Relaxed structures from a DFT study of interstitial Cr in HfO2 (Pca21)

They can include metastable forms and reference structures, such as a clean host or a free molecule. Learned potentials proposed many of the starting structures, and made any amorphous part.

A periodic cell (CrHf32O64, charge +1, atomic moments summing to 2.6 μB), relaxed in r2SCAN:
97
Lattice="10.4923 0 0 5.2462 -10.0601 0 5.2462 0 -10.1175" pbc="T T T"
Hf 10.671 -8.876 -10.079
Hf 16.165 -8.876 -10.085
Hf 18.564 -6.168 -10.113
Hf 10.656 -3.816 -10.108
Hf 15.929 -3.848 -10.111
Hf 8.022 -1.226 -10.061
Hf 13.328 -1.179 -10.112
Cr 13.757 -8.554 -9.909
O 14.621 -9.922 -8.852
O 17.154 -5.22 -8.856
O 9.287 -4.829 -8.852
O 14.521 -4.844 -8.856
O 19.804 -9.87 -8.836
O 11.896 -5.195 -8.846
O 6.626 -0.287 -8.768
O 11.994 -0.179 -8.827
O 13.773 -7.277 -8.399
O 11.163 -7.898 -8.271
O 16.497 -7.871 -8.291
O 8.58 -7.193 -8.312
O 5.952 -2.89 -8.291
O 11.208 -2.842 -8.307
O 8.588 -2.205 -8.295
O 13.835 -2.188 -8.303
Hf 10.309 -6.195 -7.574
Hf 15.575 -6.204 -7.598
Hf 7.692 -3.872 -7.571
Hf 12.936 -3.841 -7.562
Hf 5.064 -1.201 -7.569
Hf 10.337 -1.19 -7.554
Hf 12.834 -8.925 -7.459
Hf 18.24 -8.879 -7.541
O 9.065 -9.898 -6.294
O 14.29 -9.907 -6.316
O 6.437 -5.242 -6.328
O 11.694 -5.22 -6.316
O 9.07 -4.852 -6.319
O 14.32 -4.859 -6.334
O 6.407 -0.19 -6.266
O 11.686 -0.185 -6.321
O 14.988 -7.237 -5.856
O 9.764 -7.216 -5.788
O 7.157 -2.872 -5.767
O 12.398 -2.865 -5.774
O 4.521 -2.2 -5.766
O 9.779 -2.185 -5.767
O 7.159 -7.9 -5.748
O 12.366 -7.875 -5.73
Hf 15.882 -8.891 -5.084
Hf 5.411 -3.869 -5.057
Hf 10.628 -8.879 -5.002
Hf 8.037 -6.205 -5.048
Hf 13.288 -6.19 -5.045
Hf 10.652 -3.863 -5.041
Hf 8.028 -1.196 -5.027
Hf 13.281 -1.202 -5.044
O 9.26 -9.881 -3.769
O 14.53 -9.871 -3.796
O 6.658 -5.208 -3.792
O 11.903 -5.223 -3.79
O 9.276 -4.845 -3.797
O 14.533 -4.847 -3.796
O 6.655 -0.183 -3.782
O 11.88 -0.211 -3.809
O 5.943 -7.876 -3.306
O 8.601 -7.212 -3.269
O 13.849 -7.202 -3.273
O 5.952 -2.829 -3.257
O 11.204 -7.892 -3.218
O 11.197 -2.857 -3.242
O 3.332 -2.175 -3.236
O 8.586 -2.154 -3.23
Hf 7.651 -8.89 -2.634
Hf 12.984 -8.895 -2.555
Hf 5.088 -6.204 -2.516
Hf 10.33 -6.201 -2.521
Hf 12.939 -3.86 -2.533
Hf 7.688 -3.824 -2.545
Hf 5.078 -1.171 -2.511
Hf 10.337 -1.159 -2.511
O 14.349 -9.854 -1.259
O 11.712 -5.215 -1.262
O 6.45 -5.146 -1.277
O 3.843 -4.819 -1.268
O 9.112 -4.762 -1.296
O 6.512 -0.216 -1.27
O 1.219 -0.135 -1.253
O 9.02 -9.808 -1.244
O 7.126 -7.721 -0.866
O 12.491 -7.843 -0.774
O 4.572 -7.18 -0.707
O 9.8 -7.163 -0.685
O 1.914 -2.862 -0.728
O 7.178 -2.852 -0.706
O 4.538 -2.136 -0.717
O 9.822 -2.148 -0.699
Hf 8.026 -5.999 -0.043

A periodic cell (CrHf32O64, charge +3, atomic moments summing to 2.7 μB), relaxed in r2SCAN:
97
Lattice="10.4923 0 0 5.2462 -10.0601 0 5.2462 0 -10.1175" pbc="T T T"
Hf 18.542 -6.275 -10.083
Hf 13.314 -6.224 -10.083
Hf 10.679 -3.825 -10.093
Hf 8.076 -1.174 -10.112
Hf 13.317 -1.175 -10.092
O 19.962 -9.911 -8.857
O 9.273 -4.881 -8.86
O 14.53 -4.816 -8.861
O 6.736 -0.177 -8.85
O 14.546 -9.86 -8.838
O 17.18 -5.257 -8.835
O 11.917 -5.189 -8.841
O 11.865 -0.22 -8.834
O 16.309 -7.776 -8.459
O 11.153 -7.796 -8.371
O 5.984 -2.921 -8.353
O 8.581 -2.251 -8.392
O 13.758 -7.162 -8.289
O 11.175 -2.871 -8.284
O 13.843 -2.178 -8.329
O 8.56 -7.375 -8.203
Hf 15.523 -6.125 -7.595
Hf 10.391 -6 -7.601
Hf 7.702 -3.887 -7.603
Hf 12.943 -3.818 -7.587
Hf 5.084 -1.353 -7.574
Hf 12.924 -8.874 -7.539
Hf 10.179 -1.224 -7.536
Hf 17.636 -8.852 -7.446
Cr 9.783 -8.688 -7.395
O 8.622 -9.956 -6.473
O 11.122 -9.78 -6.512
O 8.618 -0.098 -6.355
O 16.439 -10.006 -6.28
O 6.452 -5.187 -6.306
O 11.725 -5.181 -6.297
O 9.097 -4.873 -6.319
O 14.327 -4.797 -6.304
O 9.813 -7.323 -5.971
O 14.992 -7.232 -5.89
O 7.081 -2.764 -5.909
O 12.38 -2.78 -5.828
O 4.544 -2.163 -5.775
O 7.048 -7.792 -5.688
O 12.417 -7.835 -5.708
O 9.757 -2.266 -5.742
Hf 8.056 -6.177 -5.051
Hf 13.345 -6.194 -5.046
Hf 5.431 -3.86 -5.044
Hf 10.718 -3.855 -5.005
Hf 13.299 -1.219 -4.985
Hf 8.073 -1.357 -4.885
Hf 15.81 -8.701 -4.785
Hf 10.723 -8.683 -4.72
O 6.736 -0.121 -3.854
O 9.372 -9.945 -3.822
O 6.725 -5.234 -3.774
O 11.979 -5.234 -3.765
O 9.323 -4.875 -3.783
O 14.599 -4.872 -3.759
O 11.988 -0.137 -3.8
O 14.602 -9.987 -3.746
O 8.856 -7.367 -3.476
O 14.068 -7.368 -3.398
O 11.303 -2.862 -3.266
O 6.103 -2.809 -3.337
O 3.425 -2.234 -3.268
O 8.696 -2.263 -3.153
O 6.119 -7.834 -3.116
O 11.415 -7.803 -3.076
Hf 7.818 -8.905 -2.539
Hf 13.077 -8.93 -2.478
Hf 5.122 -6.179 -2.451
Hf 10.374 -6.154 -2.466
Hf 7.738 -3.898 -2.465
Hf 13.02 -3.881 -2.487
Hf 5.146 -1.218 -2.531
Hf 10.423 -1.234 -2.478
O 9.161 -9.896 -1.285
O 9.133 -4.864 -1.256
O 1.322 -0.222 -1.292
O 6.544 -0.233 -1.299
O 14.427 -9.897 -1.233
O 11.769 -5.256 -1.234
O 6.495 -5.206 -1.232
O 3.861 -4.897 -1.236
O 9.776 -7.236 -0.781
O 4.57 -2.199 -0.776
O 12.472 -7.957 -0.678
O 7.233 -7.904 -0.724
O 4.552 -7.246 -0.723
O 1.94 -2.861 -0.744
O 7.189 -2.854 -0.696
O 9.829 -2.184 -0.685
Hf 5.517 -8.936 -0.106
Hf 10.662 -8.933 -0.062
Hf 10.709 -3.876 -0.011

A periodic cell (CrHf32O64, charge +5, atomic moments summing to 0.9 μB), relaxed in r2SCAN:
97
Lattice="10.4923 0 0 5.2462 -10.0601 0 5.2462 0 -10.1175" pbc="T T T"
Hf 10.675 -8.868 -10.056
Hf 18.589 -6.079 -10.105
Hf 13.127 -5.993 -10.075
Hf 10.645 -3.776 -10.108
Hf 7.904 -1.434 -10.07
Cr 13.982 -8.739 -9.957
Hf 13.482 -1.265 -10.029
Hf 16.702 -8.857 -9.881
O 12.592 -9.683 -9.091
O 15.02 -9.827 -9.014
O 15.118 -0.179 -8.898
O 11.859 -5.14 -8.792
O 17.153 -5.145 -8.812
O 14.503 -4.922 -8.841
O 9.277 -4.768 -8.813
O 17.8 -9.995 -8.738
O 13.865 -7.386 -8.58
O 6.145 -2.646 -8.579
O 8.625 -7.242 -8.442
O 11.261 -2.718 -8.389
O 11.233 -7.79 -8.258
O 13.942 -2.33 -8.291
O 8.611 -2.114 -8.294
O 16.592 -7.759 -8.169
Hf 10.242 -6.187 -7.566
Hf 7.687 -3.826 -7.56
Hf 15.561 -6.154 -7.542
Hf 12.881 -3.832 -7.508
Hf 5.103 -1.394 -7.369
Hf 10.328 -1.255 -7.423
Hf 12.899 -8.617 -7.208
Hf 18.325 -8.624 -7.187
O 14.224 -9.949 -6.366
O 6.388 -0.068 -6.393
O 9.018 -10.008 -6.259
O 6.377 -5.184 -6.278
O 11.605 -5.21 -6.28
O 8.985 -4.868 -6.269
O 14.265 -4.878 -6.3
O 11.608 -0.069 -6.314
O 14.654 -7.398 -6.067
O 9.439 -7.415 -5.972
O 6.897 -2.711 -5.962
O 12.222 -2.785 -5.853
O 9.629 -2.251 -5.807
O 4.356 -2.291 -5.68
O 12.115 -7.753 -5.61
O 17.412 -7.768 -5.584
Hf 7.93 -1.197 -5.065
Hf 10.51 -8.935 -4.993
Hf 15.746 -8.887 -5.046
Hf 13.21 -6.148 -4.987
Hf 5.347 -3.88 -4.958
Hf 10.565 -3.878 -5.011
Hf 13.17 -1.226 -4.989
Hf 7.965 -6.142 -4.936
O 14.407 -9.898 -3.815
O 11.81 -5.254 -3.759
O 14.446 -4.863 -3.779
O 6.537 -0.23 -3.825
O 11.756 -0.208 -3.819
O 9.155 -9.887 -3.722
O 6.602 -5.187 -3.728
O 9.245 -4.886 -3.747
O 13.833 -7.254 -3.34
O 11.175 -2.843 -3.311
O 8.521 -2.214 -3.341
O 5.863 -7.904 -3.201
O 11.123 -7.949 -3.21
O 8.553 -7.244 -3.233
O 5.913 -2.844 -3.205
O 3.281 -2.185 -3.217
Hf 7.56 -8.935 -2.64
Hf 12.925 -8.937 -2.593
Hf 12.881 -3.872 -2.557
Hf 5.022 -6.21 -2.481
Hf 10.319 -6.249 -2.534
Hf 7.681 -3.815 -2.473
Hf 5.027 -1.177 -2.473
Hf 10.26 -1.178 -2.536
O 3.816 -4.793 -1.268
O 8.829 -9.935 -1.221
O 14.281 -9.868 -1.23
O 11.637 -5.282 -1.229
O 6.413 -5.191 -1.22
O 9.055 -4.98 -1.246
O 1.102 -0.19 -1.246
O 6.465 -0.201 -1.216
O 12.548 -7.716 -0.9
O 9.739 -2.314 -0.867
O 12.324 -2.954 -0.825
O 7.285 -7.859 -0.723
O 4.606 -7.15 -0.691
O 7.166 -2.861 -0.692
O 4.443 -2.15 -0.709
O 9.802 -7.587 -0.643
Hf 10.636 -3.913 -0.013

A periodic cell (CrHf64O128, charge +2, atomic moments summing to 1.8 μB), relaxed in r2SCAN:
193
Lattice="0 10.0601 10.1175 0 10.0601 -10.1175 -10.4923 10.0601 0" pbc="T T T"
O -3.82 14.903 -8.851
O -1.073 10.172 -8.817
O -6.436 15.288 -8.85
O -1.915 12.898 -8.326
O -7.121 17.929 -8.297
Hf -5.411 13.917 -7.583
Hf -8.024 16.256 -7.576
Hf -0.255 8.79 -7.467
Hf -2.797 11.253 -7.545
O -9.351 19.98 -6.371
O -1.476 10.217 -6.278
O -4.037 14.909 -6.319
O -6.663 15.284 -6.319
O -3.349 12.238 -5.767
O -5.953 12.92 -5.779
O -0.744 12.907 -5.786
O -8.614 17.294 -5.81
O -3.339 17.278 -5.791
O -5.955 17.933 -5.773
O -0.751 7.849 -5.735
O -8.656 22.341 -5.62
Hf -7.687 13.907 -5.053
Hf -2.509 8.865 -5.015
Hf -5.088 11.239 -5.05
Hf -2.459 13.925 -5.046
Hf -10.313 16.227 -5.033
Hf -5.07 16.258 -5.046
Hf -7.691 18.926 -5.049
Hf -10.403 21.301 -4.999
O -1.198 5.21 -3.781
O -3.857 9.873 -3.786
O -6.474 10.246 -3.79
O -1.236 10.228 -3.772
O -9.069 14.904 -3.793
O -3.843 14.889 -3.78
O -6.447 15.265 -3.795
O -1.218 15.275 -3.787
O -9.09 19.928 -3.824
O -3.835 19.931 -3.787
O -6.456 20.311 -3.811
O -9.083 24.959 -3.784
O -7.146 12.905 -3.254
O -1.895 12.9 -3.276
O -9.771 17.267 -3.257
O -7.151 17.953 -3.266
O -7.152 22.981 -3.251
O -1.915 7.885 -3.222
O -4.531 12.226 -3.235
O -4.536 17.262 -3.245
O -1.923 17.944 -3.243
O -9.816 22.262 -3.191
Hf -8.088 11.211 -2.635
Hf -0.168 3.85 -2.517
Hf -2.785 6.203 -2.509
Hf -5.418 8.878 -2.527
Hf -0.153 8.888 -2.523
Hf -2.764 11.225 -2.549
Hf -5.407 13.905 -2.532
Hf -0.166 13.911 -2.51
Hf -8.036 16.289 -2.542
Hf -2.799 16.264 -2.524
Hf -5.401 18.961 -2.525
Hf -8.036 21.292 -2.534
O -1.4 5.215 -1.261
O -3.984 9.839 -1.266
O -6.771 10.251 -1.267
O -1.381 10.261 -1.255
O -9.278 14.941 -1.272
O -4.041 14.893 -1.252
O -6.624 15.305 -1.29
O -1.403 15.292 -1.265
O -9.255 19.924 -1.277
O -4.029 19.929 -1.254
O -6.642 20.315 -1.277
O -9.273 24.962 -1.263
O -3.225 12.293 -0.79
O -8.594 12.356 -0.813
O -8.582 27.307 -0.759
O -0.683 2.862 -0.713
O -3.302 7.192 -0.708
O -5.934 7.871 -0.75
O -0.664 7.889 -0.726
O -5.99 12.838 -0.651
O -0.661 12.948 -0.695
O -8.545 17.258 -0.716
O -3.313 17.262 -0.712
O -0.709 17.941 -0.726
O -5.932 17.952 -0.725
O -8.54 22.292 -0.723
O -3.324 22.307 -0.73
O -5.934 22.985 -0.708
Hf -2.443 3.856 0.005
Hf -5.046 6.187 0.002
Hf -7.651 8.746 0.039
Hf -2.384 8.863 0.01
Hf -10.333 11.244 0.038
Hf -2.404 13.955 0.011
Hf -7.714 14.102 -0.039
Hf -10.317 16.28 0.015
Hf -5.044 16.288 0.005
Hf -2.43 18.942 0.017
Hf -7.674 18.955 0
Hf -10.285 21.301 0
Hf -5.052 21.3 0.012
Hf -7.686 23.977 0.008
Hf -10.316 26.325 -0.011
Hf -4.769 11.236 0.055
Cr -7.235 11.475 0.222
O -8.659 10.24 1.106
O -6.156 10.14 1.172
O -1.202 5.217 1.267
O -3.633 9.909 1.304
O -1.11 10.243 1.285
O -9.064 14.924 1.273
O -3.814 14.906 1.272
O -6.445 15.255 1.259
O -1.18 15.304 1.279
O -9.025 19.946 1.259
O -3.768 19.955 1.279
O -6.414 20.301 1.263
O -9.066 25.003 1.269
O -7.187 12.815 1.692
O -9.717 27.448 1.73
O -4.502 7.22 1.783
O -1.868 7.863 1.805
O -4.449 12.27 1.827
O -1.877 12.929 1.797
O -9.761 17.269 1.808
O -4.532 17.262 1.811
O -7.145 17.942 1.81
O -1.931 17.918 1.835
O -9.751 22.312 1.809
O -4.534 22.295 1.824
O -7.15 22.989 1.813
O -9.815 12.269 1.877
Hf -2.782 6.208 2.533
Hf -0.137 8.881 2.539
Hf -5.389 13.922 2.527
Hf -0.152 13.914 2.533
Hf -2.799 16.24 2.548
Hf -5.404 18.948 2.535
Hf -8.02 21.301 2.532
Hf -0.192 3.88 2.552
Hf -5.351 8.864 2.565
Hf -2.702 11.263 2.591
Hf -8.037 16.29 2.554
Hf -8.111 11.354 2.812
O -1.421 5.223 3.805
O -4.031 9.893 3.808
O -6.683 10.214 3.771
O -1.394 10.23 3.821
O -9.281 14.899 3.806
O -4.051 14.877 3.796
O -6.646 15.268 3.785
O -1.413 15.268 3.808
O -9.268 19.933 3.783
O -4.062 19.931 3.811
O -6.656 20.305 3.796
O -9.277 24.967 3.797
O -6.04 12.845 4.236
O -0.72 12.897 4.316
O -3.343 17.245 4.342
O -8.576 17.255 4.345
O -5.956 17.936 4.332
O -0.702 7.882 4.351
O -3.333 12.245 4.371
O -8.573 22.285 4.353
Hf -7.688 18.936 5.048
Hf -10.328 21.282 5.044
Hf -2.444 8.874 5.084
Hf -5.066 11.235 5.068
Hf -2.443 13.915 5.086
Hf -7.683 13.974 5.102
Hf -10.333 16.268 5.08
Hf -5.072 16.265 5.066
O -1.21 10.254 6.344
O -3.826 14.915 6.326
O -6.449 15.274 6.319
O -9.098 19.906 6.292
O -9.792 22.298 6.835
O -4.539 12.24 6.857
O -1.909 12.922 6.884
O -9.787 17.262 6.876
O -4.53 17.284 6.86
O -7.153 17.941 6.859
Hf -0.177 8.887 7.607
Hf -2.79 11.229 7.599
Hf -5.41 13.91 7.61
Hf -8.039 16.259 7.584
O -9.338 19.982 8.839
O -1.433 10.263 8.89
O -4.025 14.901 8.853
O -6.653 15.278 8.851

A periodic cell (CrHf64O128), relaxed in r2SCAN:
193
Lattice="0 10.0601 10.1175 0 10.0601 -10.1175 -10.4923 10.0601 0" pbc="T T T"
O -6.437 15.278 -8.854
O -1.116 10.204 -8.836
O -3.821 14.896 -8.848
O -1.916 12.912 -8.312
O -7.122 17.92 -8.303
Hf -2.787 11.25 -7.563
Hf -5.406 13.916 -7.585
Hf -8.022 16.261 -7.576
Hf -0.211 8.832 -7.512
O -9.312 19.952 -6.353
O -1.441 10.235 -6.3
O -4.033 14.907 -6.32
O -6.657 15.279 -6.321
O -0.721 7.867 -5.767
O -3.328 12.238 -5.776
O -5.944 12.917 -5.79
O -0.719 12.918 -5.775
O -8.587 17.283 -5.798
O -3.33 17.275 -5.787
O -5.945 17.932 -5.765
O -8.612 22.332 -5.685
Hf -5.076 11.239 -5.051
Hf -7.684 13.904 -5.051
Hf -2.475 8.881 -5.031
Hf -2.45 13.923 -5.046
Hf -10.304 16.244 -5.035
Hf -5.065 16.251 -5.04
Hf -7.68 18.937 -5.046
Hf -10.342 21.308 -5.033
O -1.179 5.206 -3.781
O -3.829 9.876 -3.792
O -6.438 10.235 -3.805
O -1.207 10.241 -3.788
O -9.053 14.909 -3.79
O -3.824 14.901 -3.786
O -6.44 15.264 -3.79
O -1.202 15.279 -3.79
O -9.072 19.936 -3.814
O -3.826 19.932 -3.783
O -6.444 20.313 -3.79
O -9.07 24.961 -3.789
O -4.521 12.233 -3.25
O -7.139 12.89 -3.284
O -1.893 12.91 -3.263
O -9.765 17.279 -3.263
O -7.151 17.953 -3.251
O -1.901 7.885 -3.24
O -4.533 17.264 -3.243
O -1.92 17.943 -3.25
O -9.795 22.276 -3.213
O -7.151 22.983 -3.244
Hf -8.076 11.222 -2.554
Hf -0.146 3.841 -2.507
Hf -2.778 6.204 -2.516
Hf -5.414 8.886 -2.521
Hf -0.149 8.896 -2.529
Hf -2.773 11.233 -2.535
Hf -5.432 13.892 -2.509
Hf -0.161 13.914 -2.521
Hf -8.031 16.278 -2.517
Hf -2.795 16.263 -2.523
Hf -5.402 18.955 -2.521
Hf -8.028 21.295 -2.532
O -1.415 5.22 -1.259
O -3.977 9.832 -1.265
O -6.703 10.209 -1.268
O -1.38 10.264 -1.262
O -4.04 14.897 -1.256
O -9.31 14.98 -1.273
O -6.636 15.287 -1.276
O -1.404 15.286 -1.266
O -9.259 19.935 -1.277
O -4.028 19.93 -1.257
O -6.644 20.316 -1.268
O -9.275 24.959 -1.264
O -8.692 12.411 -0.929
O -5.922 7.843 -0.753
O -3.26 12.284 -0.779
O -8.585 27.314 -0.762
O -0.719 2.86 -0.717
O -3.296 7.189 -0.706
O -0.678 7.899 -0.731
O -6.001 12.844 -0.707
O -0.671 12.94 -0.707
O -8.553 17.279 -0.711
O -3.316 17.264 -0.715
O -0.705 17.942 -0.728
O -5.935 17.954 -0.719
O -8.546 22.294 -0.723
O -3.327 22.301 -0.723
O -5.937 22.981 -0.712
Hf -2.443 3.858 0.002
Hf -5.047 6.186 0.005
Hf -7.646 8.79 0.013
Hf -2.409 8.88 0.004
Hf -10.309 11.25 0.017
Hf -2.422 13.936 0.002
Hf -7.732 14.009 0.015
Hf -10.323 16.284 0.013
Hf -5.061 16.275 -0.001
Hf -2.431 18.943 0.007
Hf -7.676 18.956 0.003
Hf -10.292 21.303 -0.004
Hf -5.053 21.3 0.006
Hf -7.686 23.978 0.004
Hf -10.311 26.326 -0.012
Hf -4.878 11.222 0.068
Cr -7.302 11.513 0.221
O -8.799 10.112 1.131
O -1.208 5.222 1.267
O -3.691 9.869 1.318
O -6.254 10.162 1.254
O -1.142 10.249 1.272
O -9.094 14.927 1.288
O -3.819 14.907 1.267
O -6.447 15.309 1.269
O -1.185 15.301 1.273
O -9.041 19.948 1.253
O -3.783 19.949 1.272
O -6.419 20.308 1.263
O -9.063 24.993 1.266
O -4.508 7.205 1.794
O -1.874 7.868 1.805
O -9.807 12.273 1.84
O -4.46 12.261 1.838
O -7.12 12.898 1.774
O -1.883 12.927 1.796
O -9.761 17.281 1.81
O -4.524 17.269 1.809
O -1.916 17.935 1.827
O -7.15 17.962 1.819
O -9.759 22.312 1.8
O -4.531 22.293 1.818
O -7.148 22.984 1.805
O -9.731 27.408 1.753
Hf -0.177 3.876 2.545
Hf -2.781 6.206 2.531
Hf -0.147 8.888 2.535
Hf -5.399 13.932 2.526
Hf -0.155 13.919 2.531
Hf -8.032 16.287 2.545
Hf -2.792 16.253 2.543
Hf -5.401 18.948 2.535
Hf -8.021 21.3 2.525
Hf -5.359 8.87 2.563
Hf -2.73 11.253 2.57
Hf -8.058 11.284 2.667
O -1.415 5.225 3.804
O -4.02 9.887 3.816
O -6.648 10.231 3.808
O -1.393 10.235 3.805
O -9.276 14.91 3.804
O -4.031 14.898 3.8
O -6.646 15.277 3.79
O -1.406 15.279 3.804
O -9.262 19.932 3.778
O -4.043 19.935 3.803
O -6.651 20.311 3.789
O -9.279 24.969 3.798
O -0.697 7.887 4.347
O -5.966 12.9 4.308
O -0.712 12.903 4.31
O -8.566 17.265 4.345
O -3.325 17.261 4.34
O -5.942 17.941 4.33
O -8.569 22.297 4.316
O -3.313 12.236 4.372
Hf -10.311 21.289 5.044
Hf -2.442 8.883 5.074
Hf -5.063 11.239 5.07
Hf -7.68 13.944 5.079
Hf -2.432 13.917 5.081
Hf -10.317 16.269 5.071
Hf -5.061 16.27 5.069
Hf -7.679 18.948 5.058
O -1.205 10.251 6.328
O -3.816 14.912 6.327
O -6.437 15.276 6.322
O -9.082 19.914 6.299
O -7.146 17.931 6.85
O -9.797 22.308 6.788
O -4.535 12.235 6.872
O -1.909 12.923 6.881
O -9.783 17.261 6.869
O -4.52 17.281 6.863
Hf -0.169 8.89 7.588
Hf -2.784 11.236 7.597
Hf -5.408 13.913 7.6
Hf -8.032 16.26 7.582
O -6.656 15.269 8.848
O -9.333 19.964 8.825
O -1.425 10.255 8.87
O -4.029 14.9 8.853

A periodic cell (CrHf64O128, charge +1, atomic moments summing to 0.9 μB), relaxed in r2SCAN:
193
Lattice="0 10.0601 10.1175 0 10.0601 -10.1175 -10.4923 10.0601 0" pbc="T T T"
O -3.814 14.9 -8.851
O -6.432 15.281 -8.855
O -1.111 10.197 -8.829
O -1.911 12.907 -8.319
O -7.115 17.919 -8.297
Hf -2.788 11.251 -7.558
Hf -5.403 13.918 -7.585
Hf -8.02 16.256 -7.577
Hf -0.22 8.823 -7.502
O -1.448 10.231 -6.292
O -4.029 14.908 -6.32
O -6.653 15.283 -6.322
O -9.32 19.955 -6.347
O -0.727 7.865 -5.76
O -3.333 12.238 -5.773
O -5.945 12.921 -5.785
O -0.724 12.916 -5.781
O -8.59 17.283 -5.797
O -3.329 17.277 -5.789
O -5.945 17.934 -5.765
O -8.62 22.335 -5.669
Hf -5.075 11.241 -5.053
Hf -7.682 13.912 -5.056
Hf -2.483 8.877 -5.027
Hf -2.448 13.924 -5.048
Hf -10.307 16.241 -5.039
Hf -5.061 16.255 -5.042
Hf -7.681 18.935 -5.042
Hf -10.357 21.309 -5.021
O -1.187 5.213 -3.784
O -3.838 9.878 -3.789
O -6.456 10.249 -3.789
O -1.214 10.241 -3.782
O -9.061 14.91 -3.794
O -3.828 14.898 -3.785
O -6.441 15.268 -3.793
O -1.206 15.28 -3.79
O -9.075 19.935 -3.812
O -3.823 19.936 -3.784
O -6.444 20.316 -3.795
O -9.073 24.964 -3.79
O -7.142 12.908 -3.271
O -1.895 12.91 -3.264
O -9.767 17.277 -3.261
O -7.147 17.958 -3.254
O -1.903 7.889 -3.235
O -4.526 12.232 -3.245
O -4.53 17.267 -3.243
O -1.915 17.947 -3.245
O -9.799 22.275 -3.207
O -7.149 22.986 -3.247
Hf -8.074 11.225 -2.609
Hf -0.157 3.851 -2.515
Hf -2.777 6.207 -2.518
Hf -5.409 8.881 -2.525
Hf -0.15 8.897 -2.526
Hf -2.768 11.233 -2.538
Hf -5.414 13.901 -2.524
Hf -0.16 13.915 -2.518
Hf -8.033 16.29 -2.537
Hf -2.792 16.266 -2.526
Hf -5.398 18.961 -2.522
Hf -8.028 21.297 -2.532
O -1.401 5.223 -1.264
O -3.991 9.843 -1.263
O -6.731 10.247 -1.252
O -1.384 10.262 -1.258
O -4.04 14.897 -1.254
O -9.281 14.958 -1.273
O -6.625 15.308 -1.286
O -1.401 15.29 -1.266
O -9.258 19.934 -1.274
O -4.024 19.933 -1.256
O -6.642 20.319 -1.269
O -9.272 24.963 -1.266
O -8.646 12.382 -0.853
O -5.918 7.855 -0.754
O -3.257 12.287 -0.775
O -8.579 27.316 -0.758
O -0.703 2.865 -0.722
O -3.295 7.193 -0.711
O -0.67 7.898 -0.728
O -6.014 12.844 -0.689
O -0.67 12.942 -0.702
O -8.547 17.27 -0.716
O -3.308 17.265 -0.714
O -0.699 17.949 -0.723
O -5.929 17.96 -0.719
O -8.543 22.296 -0.721
O -3.322 22.305 -0.724
O -5.933 22.984 -0.711
Hf -2.437 3.858 0.002
Hf -5.042 6.185 0.004
Hf -7.636 8.774 0.029
Hf -2.4 8.875 0.008
Hf -10.327 11.251 0.02
Hf -2.415 13.945 0.005
Hf -7.705 14.072 -0.024
Hf -10.317 16.285 0.011
Hf -5.044 16.292 0.001
Hf -2.43 18.947 0.012
Hf -7.673 18.957 0.001
Hf -10.288 21.304 0
Hf -5.051 21.303 0.008
Hf -7.682 23.98 0.005
Hf -10.309 26.328 -0.012
Hf -4.848 11.229 0.064
Cr -7.322 11.478 0.25
O -8.774 10.128 1.139
O -6.222 10.143 1.226
O -1.196 5.219 1.265
O -3.671 9.89 1.309
O -1.13 10.249 1.277
O -9.069 14.93 1.273
O -3.817 14.908 1.268
O -6.443 15.291 1.257
O -1.183 15.302 1.272
O -9.033 19.948 1.256
O -3.779 19.951 1.275
O -6.417 20.309 1.264
O -9.063 24.995 1.265
O -7.166 12.877 1.733
O -4.5 7.211 1.79
O -1.87 7.869 1.804
O -9.804 12.264 1.847
O -4.465 12.263 1.834
O -1.883 12.93 1.798
O -9.76 17.278 1.806
O -4.523 17.269 1.81
O -1.916 17.932 1.829
O -7.145 17.956 1.815
O -9.755 22.312 1.807
O -4.53 22.295 1.82
O -7.147 22.987 1.81
O -9.725 27.415 1.753
Hf -0.174 3.871 2.543
Hf -2.775 6.206 2.532
Hf -0.14 8.887 2.535
Hf -5.398 13.928 2.526
Hf -0.153 13.92 2.53
Hf -2.792 16.25 2.545
Hf -8.032 16.292 2.549
Hf -5.399 18.951 2.534
Hf -8.019 21.301 2.53
Hf -5.349 8.863 2.569
Hf -2.719 11.256 2.577
Hf -8.07 11.287 2.715
O -1.412 5.224 3.802
O -4.019 9.89 3.814
O -6.652 10.224 3.8
O -1.39 10.238 3.811
O -9.276 14.909 3.799
O -4.039 14.891 3.793
O -6.645 15.274 3.783
O -1.405 15.277 3.803
O -9.263 19.935 3.78
O -4.046 19.934 3.806
O -6.649 20.31 3.795
O -9.275 24.969 3.795
O -0.696 7.887 4.346
O -5.984 12.885 4.283
O -0.709 12.906 4.316
O -8.568 17.263 4.343
O -3.328 17.256 4.341
O -5.945 17.942 4.332
O -8.566 22.293 4.337
O -3.316 12.241 4.37
Hf -10.317 21.289 5.042
Hf -2.438 8.881 5.079
Hf -5.06 11.24 5.071
Hf -2.436 13.921 5.08
Hf -7.681 13.952 5.084
Hf -10.321 16.269 5.072
Hf -5.06 16.269 5.065
Hf -7.679 18.942 5.051
O -1.2 10.254 6.336
O -3.82 14.916 6.324
O -6.44 15.279 6.318
O -9.08 19.92 6.291
O -9.785 22.306 6.816
O -4.531 12.24 6.867
O -1.904 12.926 6.878
O -9.78 17.268 6.868
O -4.522 17.285 6.861
O -7.148 17.944 6.857
Hf -0.165 8.891 7.6
Hf -2.782 11.239 7.599
Hf -5.406 13.914 7.602
Hf -8.033 16.263 7.583
O -6.65 15.275 8.847
O -9.324 19.988 8.824
O -1.425 10.261 8.878
O -4.021 14.903 8.851
